Relaxed structures: In4TeSe2S

One point defect at a time was put into In4TeSe2S: S vacancy; In vacancy (site 3 of 4); Te vacancy. The perfect cell has 32 atoms. Its lattice was held, and the atoms relaxed.

A neutral S vacancy in In4TeSe2S (R3m), 32-atom cell, relaxed in PBE+D3(BJ) (VASP):
{"group": "R3m", "cell": {"a": 8.156, "c": 49.867}, "sites": [["In", "3a", 0, 0, 0.0493], ["In", "3a", 0, 0, 0.5042], ["In", "3a", 0, 0, 0.561], ["In", "3a", 0, 0, 0.9937], ["In", "9b", 0.0003, 0.5002, 0.5033], ["In", "9b", 0.001, 0.5005, 0.5594], ["In", "9b", 0.015, 0.5075, 0.05], ["In", "9b", 0.0338, 0.5169, 0.9926], ["S", "9b", 0.0031, 0.5016, 0.3078], ["Se", "3a", 0, 0, 0.811], ["Se", "3a", 0, 0, 0.918], ["Se", "9b", 0.0046, 0.5023, 0.9187], ["Se", "9b", 0.1675, 0.3349, 0.1448], ["Te", "3a", 0, 0, 0.4179], ["Te", "9b", 0.0019, 0.501, 0.4128]]}

A neutral In vacancy (site 3 of 4) in In4TeSe2S (R3m), 32-atom cell, spin-polarized, relaxed in PBE+D3(BJ) (VASP):
{"group": "R3m", "cell": {"a": 8.156, "c": 49.867}, "sites": [["In", "3a", 0, 0, 0.029], ["In", "3a", 0, 0, 0.4939], ["In", "3a", 0, 0, 0.55], ["In", "9b", 0.0009, 0.5005, 0.495], ["In", "9b", 0.0033, 0.5016, 0.5514], ["In", "9b", 0.0057, 0.5029, 0.0572], ["In", "9b", 0.0057, 0.5029, 0.0009], ["S", "3a", 0, 0, 0.8062], ["S", "9b", 0.0026, 0.5013, 0.8067], ["Se", "3a", 0, 0, 0.3072], ["Se", "3a", 0, 0, 0.4173], ["Se", "9b", 0.1877, 0.3755, 0.6522], ["Se", "9b", 0.188, 0.3759, 0.7387], ["Te", "3a", 0, 0, 0.9168], ["Te", "9b", 0.1683, 0.3366, 0.2486]]}

A neutral Te vacancy in In4TeSe2S (R3m), 32-atom cell, relaxed in PBE+D3(BJ) (VASP):
{"group": "R3m", "cell": {"a": 8.156, "c": 49.867}, "sites": [["In", "3a", 0, 0, 0.0019], ["In", "3a", 0, 0, 0.0579], ["In", "3a", 0, 0, 0.4962], ["In", "3a", 0, 0, 0.552], ["In", "9b", 0.0073, 0.5036, 0.4963], ["In", "9b", 0.0488, 0.5244, 0.5532], ["In", "9b", 0.1673, 0.3347, 0.3912], ["In", "9b", 0.1674, 0.3348, 0.335], ["S", "3a", 0, 0, 0.806], ["S", "9b", 0.0017, 0.5008, 0.8089], ["Se", "3a", 0, 0, 0.31], ["Se", "3a", 0, 0, 0.4161], ["Se", "9b", 0.1669, 0.3339, 0.7498], ["Se", "9b", 0.1673, 0.3346, 0.6426], ["Te", "9b", 0.0046, 0.5023, 0.9146]]}
